Computed properties of NbAu4 (C2/m)

NbAu4 was derived from VAu4 (I4/m) by replacing V by Nb.

How was it computed?
We optimised the atoms and lattice with plane-wave PBEsol, keeping the symmetry. For comparison we relaxed it with the hybrid HSE06, the machine-learned potential SevenNet-l3i5 and r2SCAN.

Computing times, on virtual CPUs of a shared AMD EPYC server
Method | k-points | One run
PBEsol | 8×8×3 | 57 s on 1 CPU
r2SCAN | 8×8×3 | 49 s on 1 CPU
HISS | 8×8×3 | 79 s on 8 CPUs
HSE06 | 8×8×3 | 75 s on 8 CPUs
SevenNet-l3i5 | n/a | under 1 s on 1 CPU
PBEsol+DMFT (w2dynamics) | 10×10×10 | not given
One run is the wall time to compute the 10-atom cell from scratch, at fixed geometry with those k-points, plus any analysis of its bands, orbitals and charges, which differs between methods. DMFT's k-points and times are for primitive cells, which can have fewer atoms, and one run covers its bands and all the iterations of its loop.

The relaxed crystal lies within 0.1 Å of the higher symmetry I4/m. In a test of crystals so near a higher symmetry, about one in twenty had stopped over 1 meV per atom short of its minimum. HSE06 tends to make a metal's bands too wide and its moments too large, so a GGA is often nearer to measurement. The density of states is a broadened average over interpolated bands, and can be 20% or more from the value at the Fermi level itself.

Where are the atoms?
data_NbAu4
_symmetry_space_group_name_H-M 'C2/m'
_symmetry_Int_Tables_number 12
_cell_length_a 9.01
_cell_length_b 4.169
_cell_length_c 6.366
_cell_angle_alpha 90
_cell_angle_beta 134.84
_cell_angle_gamma 90
loop_
_atom_site_label
_atom_site_fract_x
_atom_site_fract_y
_atom_site_fract_z
Nb1 0 0 0
Au1 0.396 0 0.1924
Au2 0.2042 0 0.6001

What does the calculation predict?
Property | Method and value
Formation energy (eV/atom) | PBEsol gives −0.062, HSE06 gives 0.008, SevenNet-l3i5 gives −0.048, r2SCAN gives −0.032
Volume per atom (Å³) | PBEsol gives 16.96, HSE06 gives 17.30, SevenNet-l3i5 gives 17.91, r2SCAN gives 17.40
Bulk modulus (GPa) | PBEsol gives 190, SevenNet-l3i5 gives 150, r2SCAN gives 174
Density of states within 0.4 eV of E_F (states/eV per atom) | PBEsol gives 0.76, HSE06 gives 0.56, r2SCAN gives 0.71
Shear modulus (GPa) | PBEsol gives 32, SevenNet-l3i5 gives 15, r2SCAN gives 24
Debye temperature from elasticity (K) | PBEsol gives 178, SevenNet-l3i5 gives 126, r2SCAN gives 156

It has no band gap in PBEsol, and the states at the Fermi level are mainly Nb d and Au d. It has none in HISS or HSE06 either. Dynamical mean-field theory (PBEsol+DMFT in w2dynamics; U = 3 eV and J = 0.48 eV on Nb d) describes the paramagnet at 600 K. Such results depend on U and J. The paramagnet is a Fermi liquid. It has a mass enhancement of 1.3 and no large unscreened d moment.

What is known of its stability?
At 0 K, PBEsol finds no imaginary vibration at the zone centre.